Crystal record: RhAgAuZn3 (I4/mmm)

This crystal was built from RhAu2Zn3 (P4/mmm) by replacing 50% of the Au by Ag in an ordered pattern.

Method
r2SCAN: meta-GGA DFT, gave the structure
HSE06: hybrid DFT, relaxed for itself
PET-OMAD-S: machine-learned potential, relaxed for itself
HSE03: hybrid DFT, relaxed for itself

Computing times, on virtual CPUs of a shared AMD EPYC server
Method | k-points | One run
r2SCAN | 7×7×7 | 84 s on 1 CPU
r2SCAN+SOC | 7×7×7 | 1.8 min on 2 CPUs
HSE03 | 7×7×7 | 38 s on 16 CPUs
HSE06 | 7×7×7 | 47 s on 12 CPUs
PET-OMAD-S | n/a | under 1 s on 1 CPU
One run is the wall time to compute the 12-atom cell from scratch, at fixed geometry with those k-points, plus any analysis of its bands, orbitals and charges, which differs between methods.

HSE06 tends to make a metal's bands too wide and its moments too large, so a GGA is often nearer to measurement. HSE03 tends to make a metal's bands too wide and its moments too large, so a GGA is often nearer to measurement. HSE03 is the screened hybrid HSE with about the range that was first printed for it, which is shorter than HSE06's. The density of states is a broadened average over interpolated bands, and can be 20% or more from the value at the Fermi level itself.

Structure
Tetragonal, I4/mmm (No. 139), with a = 4.247 Å, c = 19.680 Å
Zn 4d (0, 1/2, 1/4), 8g (0, 1/2, 0.0737)
Rh 2a (0, 0, 0), 2b (0, 0, 1/2)
Ag 4e (0, 0, 0.1594)
Au 4e (0, 0, 0.3360)

Properties
Property | r2SCAN | HSE06 | PET-OMAD-S | HSE03
Formation energy (eV/atom) | −0.278 | −0.339 | −0.278 | n/a
Volume per atom (Å³) | 14.79 | 15.09 | 14.48 | 15.13
Bulk modulus (GPa) | 135 | 120 | 134 | n/a
Density of states within 0.4 eV of E_F (states/eV per atom) | 0.25 | 0.21 | n/a | 0.22
Shear modulus (GPa) | 42 | 46 | 41 | n/a
Debye temperature from elasticity (K) | 263 | 275 | 259 | n/a

It has no band gap in r2SCAN. It has none in HSE03 or HSE06 either.

Stability
At 0 K, PBEsol in a DFT program finds no imaginary vibration at the zone centre. Its r2SCAN energy of mixing from RhAu2Zn3 and RhAg2Zn3 in the P4/mmm structure is −18 meV/atom.